Relaxed structures: Co2Pt2Cu

In Co2Pt2Cu, every Cu atom was replaced by Fe or Ni. Each began in the structure of Co2Pt2Cu, and the atoms and the lattice relaxed within its symmetry.

Co2Pt2Cu (Imm2), spin-polarized, relaxed in PBEsol (VASP):
{"group": "Imm2", "cell": {"a": 2.649, "b": 3.59, "c": 13.314}, "sites": [["Co", "2a", 0, 0, 0.3903], ["Co", "2a", 0, 0, 0.8023], ["Cu", "2a", 0, 0, 0.2086], ["Pt", "2a", 0, 0, 0.6094], ["Pt", "2a", 0, 0, 0.9894]]}
